Computed properties of Co3NiSe7S (Cm)

Co3NiSe7S was built from Co3NiSe8 (C2/m) by replacing 12.5% of the Se by S in an ordered pattern.

Method
We optimised the atoms and lattice with plane-wave r2SCAN+rVV10 in our DFT code, keeping the symmetry. We then ran the hybrid HSE06 (our DFT code) on the result. For comparison we relaxed it with rVV10 (our DFT code).

Computing times, on virtual CPUs of a shared AMD EPYC server
Method | k-points | One run
r2SCAN+rVV10 (our DFT code) | 6×6×6 | 2 min on 2 CPUs
r2SCAN+rVV10 (VASP) | 6×6×6 | not given
rVV10 (our DFT code) | 6×6×6 | 2.6 min on 1 CPU
r2SCAN (our DFT code) | 6×6×6 | 2.1 min on 1 CPU
HSE06 (our DFT code) | 6×6×6 | 2 min on 12 CPUs
PBEsol+DMFT (w2dynamics) | 6×6×6 | not given
One run is the wall time to compute the 12-atom cell from scratch, at fixed geometry with those k-points, plus any analysis of its bands, orbitals and charges, which differs between methods. DMFT's k-points and times are for primitive cells, which can have fewer atoms, and one run covers its bands and all the iterations of its loop.

The properties listed below are for a state with no moment on Co or Ni. The formation energy's elemental references include the S8 molecule. HSE06 tends to make a metal's bands too wide and its moments too large, so a GGA is often nearer to measurement. The density of states is a broadened average over interpolated bands, and can be 20% or more from the value at the Fermi level itself.

Structure
data_Co3NiSe7S
_symmetry_space_group_name_H-M 'Cm'
_symmetry_Int_Tables_number 8
_cell_length_a 10.116
_cell_length_b 6.919
_cell_length_c 7.837
_cell_angle_alpha 90
_cell_angle_beta 129.99
_cell_angle_gamma 90
loop_
_atom_site_label
_atom_site_fract_x
_atom_site_fract_y
_atom_site_fract_z
Co1 0.5002 0 0.9997
Co2 0.2492 0.2563 0.5038
Ni1 0.9947 0 0.9936
S1 0.7217 0 0.6648
Se1 0.2841 0 0.3347
Se2 0.7895 0 0.3316
Se3 0.2104 0 0.6679
Se4 0.0386 0.2526 0.8307
Se5 0.4619 0.2467 0.1694

Properties
Method | Formation energy (eV/atom) | Volume per atom (Å³) | Density of states within 0.4 eV of E_F (states/eV per atom)
r2SCAN+rVV10 | −0.346 | 17.51 | 0.51
HSE06 | n/a | n/a | 0.32
rVV10 | −0.290 | 18.48 | 0.67

It has no band gap in r2SCAN+rVV10, and the states at the Fermi level are mainly Se p and Co d. It has none in HSE06 either. Dynamical mean-field theory (PBEsol+DMFT in w2dynamics; U = 7.3 eV and J = 0.88 eV on Co d; U = 8.5 eV and J = 0.93 eV on Ni d; a static U of 3 eV on S p and 3 eV on Se p) describes the paramagnet at 600 K. Such results depend on U and J, and some true Mott insulators stay metals. The paramagnet is a Fermi liquid. It has a mass enhancement of 1.1 and no large unscreened d moment.